Computed properties of MgZn4Se4Te (Imm2)

This crystal was modelled from CdZn4Se4Te (Imm2; itself made from Zn5Se4Te by substitution) by replacing Cd by Mg.

Method
We optimised the atoms and lattice with plane-wave r2SCAN in our DFT code, keeping the symmetry. We then ran the hybrid HSE06 (our DFT code) on the result.

Computing times, on virtual CPUs of a shared AMD EPYC server
Method | k-points | One run
r2SCAN (our DFT code) | 7×7×7 | 2.9 min on 1 CPU
mBJ (VASP) | 7×7×7 | not given
TM (VASP) | 7×7×7 | not given
HSE06 (our DFT code) | 4×4×4 | 2 min on 2 CPUs
PBE0 (our DFT code) | 4×4×4 | 2.6 min on 2 CPUs
One run is the wall time to compute the 10-atom cell from scratch, at fixed geometry with those k-points, plus any analysis of its bands, orbitals and charges, which differs between methods.

Spin-orbit coupling is left out of the properties listed below, though the crystal holds Te. For the thermal conductivity, force constants were fitted to randomly displaced supercells, with k-meshes of their own, for the phonons' Boltzmann equation with three-phonon, four-phonon and isotope scattering. The crystal is perfect, ordered and at its 0 K volume, and conduction and scattering by electrons are left out. With r2SCAN or PBEsol, half of about 90 measured crystals came within a fifth and nine in ten within a factor of 2, not counting the softest and most anharmonic, for which no value is given. A random alloy can conduct several times less than an ordered one, and tens of times less if its masses differ widely. A learned potential lacks long-range dipole forces, and is typically 10 to 25% from DFT.

Structure
Orthorhombic, Imm2 (No. 44), with a = 4.101 Å, b = 4.119 Å, c = 29.141 Å
Zn 2a (0, 0, 0.8099), 2a (0, 0, 0.4045), 2a (0, 0, 0.9987), 2a (0, 0, 0.5929)
Se 2b (0, 1/2, 0.3576), 2b (1/2, 0, 0.4519), 2b (1/2, 0, 0.0460), 2b (0, 1/2, 0.1405)
Mg 2a (0, 0, 0.1929)
Te 2b (1/2, 0, 0.2552)

Properties
Property | Method and value
Band gap (eV) | r2SCAN gives 1.63, HSE06 gives 2.07
Formation energy (eV/atom) | r2SCAN gives −0.876
Volume per atom (Å³) | r2SCAN gives 24.61
Mean lattice thermal conductivity at 300 K (W/(m K)) | r2SCAN gives 9.71

In r2SCAN the gap is indirect; the valence edge is mainly Te p; the conduction edge is mainly Zn s and Se s. LDA in the program VASP disagrees on the band gap, giving 0.88 eV. PBE0 typically makes a semiconductor's gap 0.5 eV too wide. The hybrid PBE0 in our DFT code disagrees on the band gap, giving 2.71 eV.

Stability
At 0 K, r2SCAN finds no imaginary vibration at the zone centre.